Relaxed structures: WMoAl10

One point defect at a time was put into WMoAl10: Al vacancy (site 2 of 5); W-on-Al antisite (site 4 of 5); W-on-Al antisite (site 5 of 5). The perfect cell has 36 atoms. Its lattice was held, and the atoms relaxed.

A neutral Al vacancy (site 2 of 5) in WMoAl10 (P312), 36-atom cell, relaxed in PBE (VASP):
{"group": "R32", "cell": {"a": 8.507, "c": 26.654}, "sites": [["Al", "3b", 0, 0, 0.5], ["Al", "6c", 0, 0, 0.166], ["Al", "6c", 0, 0, 0.3337], ["Al", "9d", 0, 0.3219, 0], ["Al", "9e", 0, 0.6667, 0.5], ["Al", "18f", 0.1057, 0.888, 0.0804], ["Al", "18f", 0.108, 0.2247, 0.417], ["Al", "18f", 0.1093, 0.555, 0.4165], ["Mo", "9e", 0, 0.3337, 0.5], ["W", "9d", 0, 0.6505, 0]]}

A neutral W-on-Al antisite (site 4 of 5) in WMoAl10 (P312), 36-atom cell, relaxed in PBE (VASP):
{"group": "R32", "cell": {"a": 8.507, "c": 26.654}, "sites": [["Al", "3b", 0, 0, 0.5], ["Al", "6c", 0, 0, 0.1684], ["Al", "6c", 0, 0, 0.3334], ["Al", "9d", 0, 0.6679, 0], ["Al", "9e", 0, 0.3353, 0.5], ["Al", "18f", 0.1073, 0.5545, 0.9168], ["Al", "18f", 0.108, 0.5538, 0.5839], ["Al", "18f", 0.1095, 0.5546, 0.2494], ["Mo", "9d", 0, 0.3387, 0], ["W", "3a", 0, 0, 0], ["W", "9e", 0, 0.6671, 0.5]]}

A neutral W-on-Al antisite (site 5 of 5) in WMoAl10 (P312), 36-atom cell, relaxed in PBE (VASP):
{"group": "R32", "cell": {"a": 8.507, "c": 26.654}, "sites": [["Al", "6c", 0, 0, 0.3332], ["Al", "9d", 0, 0.6661, 0], ["Al", "9e", 0, 0.3332, 0.5], ["Al", "9e", 0, 0.6676, 0.5], ["Al", "18f", 0.1061, 0.2198, 0.417], ["Al", "18f", 0.1083, 0.2169, 0.0839], ["Al", "18f", 0.1086, 0.2197, 0.7508], ["Mo", "3b", 0, 0, 0.5], ["Mo", "6c", 0, 0, 0.1676], ["W", "3a", 0, 0, 0], ["W", "9d", 0, 0.3264, 0]]}
